Relaxed structures: NbNO

Films of NbNO with (100) faces were cut to different thicknesses. Each has the bulk's composition, and bare surfaces. The in-plane lattice was held at the bulk's, and all atoms relaxed.

NbNO (I41md), relaxed in PBE (CP2K):
{"group": "I4_1md", "cell": {"a": 3.937, "c": 10.415}, "sites": [["N", "4a", 0, 0, 0.048], ["Nb", "4a", 0, 0, 0.2326], ["O", "4a", 0, 0, 0.4693]]}

The (100) surface of NbNO (I41md), 3.9 Å film, relaxed in PBEsol (VASP):
12
Lattice="3.9078 0 0 0 10.2091 0 0 0 14.9538" pbc="T T F"
O 1.954 9.062 5.698
N 0 3.738 6.715
N 0 6.965 6.677
O 0 0.612 6.931
Nb 1.954 7.558 6.86
Nb 1.954 0.14 7.172
Nb 0 5.244 7.782
O 1.954 5.717 8.023
Nb 0 2.454 8.094
N 1.954 8.842 8.239
N 1.954 1.86 8.277
O 0 3.958 9.255

The (100) surface of NbNO (I41md), 3.9 Å film, relaxed in PBE (CP2K):
12
Lattice="3.9373 0 0 0 10.4159 0 0 0 14.9538" pbc="T T F"
O 1.969 9.214 5.706
N 0 3.842 6.686
N 0 7.112 6.74
O 0 0.618 6.916
Nb 1.969 7.727 6.907
Nb 1.969 0.132 7.169
Nb 0 5.34 7.785
Nb 0 2.519 8.047
O 1.969 5.826 8.038
N 1.969 1.904 8.213
N 1.969 9.05 8.268
O 0 4.006 9.247

The (100) surface of NbNO (I41md), 5.9 Å film, relaxed in PBEsol (VASP):
18
Lattice="3.9078 0 0 0 10.2091 0 0 0 16.9076" pbc="T T F"
N 1.954 2.074 6.146
O 0 0.23 6.192
O 1.954 8.353 6.529
Nb 1.954 0.05 6.575
Nb 0 2.584 6.647
N 0 4.407 6.813
O 0 2.027 8.454
Nb 0 5.404 8.454
O 1.954 5.795 8.454
N 0 7.414 8.454
Nb 1.954 7.888 8.454
N 1.954 10.092 8.454
N 0 4.407 10.095
Nb 1.954 0.05 10.333
Nb 0 2.584 10.261
O 1.954 8.353 10.379
O 0 0.23 10.715
N 1.954 2.074 10.762

The (100) surface of NbNO (I41md), 5.9 Å film, relaxed in PBE (CP2K):
18
Lattice="3.9373 0 0 0 10.4159 0 0 0 16.9076" pbc="T T F"
N 1.969 2.101 6.137
O 0 0.243 6.176
O 1.969 8.546 6.517
Nb 1.969 0.053 6.563
Nb 0 2.639 6.636
N 0 4.471 6.825
O 0 2.065 8.454
Nb 0 5.51 8.454
O 1.969 5.934 8.454
N 0 7.549 8.454
Nb 1.969 8.057 8.454
N 1.969 10.293 8.454
N 0 4.471 10.083
Nb 1.969 0.053 10.344
Nb 0 2.639 10.271
O 1.969 8.546 10.391
O 0 0.243 10.732
N 1.969 2.101 10.77

The (100) surface of NbNO (I41md), 7.8 Å film, relaxed in PBEsol (VASP):
24
Lattice="3.9078 0 0 0 10.2091 0 0 0 18.8614" pbc="T T F"
O 0 0.344 6.329
O 1.954 8.36 6.335
N 1.954 2.086 6.469
N 0 4.452 6.561
Nb 1.954 0.074 6.691
Nb 0 2.607 6.832
N 0 7.174 8.079
Nb 1.954 7.729 8.123
Nb 0 5.213 8.296
O 1.954 5.539 8.476
N 1.954 9.762 8.479
O 0 2.812 8.669
O 1.954 7.917 10.192
O 0 0.434 10.385
N 0 4.657 10.382
Nb 1.954 0.108 10.565
Nb 0 2.625 10.738
N 1.954 2.069 10.783
Nb 1.954 7.711 12.03
Nb 0 5.179 12.171
N 1.954 9.556 12.3
N 0 7.19 12.392
O 0 3.255 12.527
O 1.954 5.448 12.533

The (100) surface of NbNO (I41md), 7.8 Å film, relaxed in PBE (CP2K):
24
Lattice="3.9373 0 0 0 10.4159 0 0 0 18.8614" pbc="T T F"
O 0 0.362 6.314
O 1.969 8.564 6.292
N 1.969 2.109 6.485
N 0 4.519 6.578
Nb 1.969 0.091 6.681
Nb 0 2.662 6.848
N 0 7.31 8.03
Nb 1.969 7.901 8.077
Nb 0 5.345 8.29
O 1.969 5.672 8.457
N 1.969 9.938 8.476
O 0 2.813 8.69
O 1.969 8.021 10.171
O 0 0.464 10.405
N 0 4.73 10.385
Nb 1.969 0.137 10.571
N 1.969 2.102 10.832
Nb 0 2.693 10.784
Nb 1.969 7.87 12.014
Nb 0 5.299 12.181
N 1.969 9.727 12.283
N 0 7.317 12.376
O 1.969 5.57 12.547
O 0 3.356 12.569
